Relaxed structures: Sc2TiO5

In Sc2TiO5, a fraction x of the Ti atoms was replaced by Hf. Every composition used one cell of 16 atoms with 2 of these sites, and the atoms and the lattice relaxed.

Sc4HfTiO10 (Amm2), relaxed in PBEsol (VASP):
{"group": "Amm2", "cell": {"a": 10.233, "b": 3.889, "c": 10.312}, "sites": [["Hf", "2a", 0, 0, 0.8163], ["O", "2a", 0, 0, 0.2485], ["O", "2b", 0.5, 0, 0.7393], ["O", "4c", 0.1374, 0, 0.9548], ["O", "4c", 0.1754, 0, 0.701], ["O", "4c", 0.3375, 0, 0.3006], ["O", "4c", 0.3746, 0, 0.0501], ["Sc", "4c", 0.1944, 0, 0.1402], ["Sc", "4c", 0.3184, 0, 0.8602], ["Ti", "2b", 0.5, 0, 0.1821]]}

Sc2HfO5 (Cmcm), relaxed in PBEsol (VASP):
{"group": "Cmcm", "cell": {"a": 3.915, "b": 10.385, "c": 10.428}, "sites": [["Hf", "4c", 0, 0.1866, 0.25], ["O", "4c", 0, 0.2473, 0.75], ["O", "8f", 0, 0.0466, 0.1168], ["O", "8f", 0, 0.3008, 0.0783], ["Sc", "8f", 0, 0.1382, 0.5596]]}
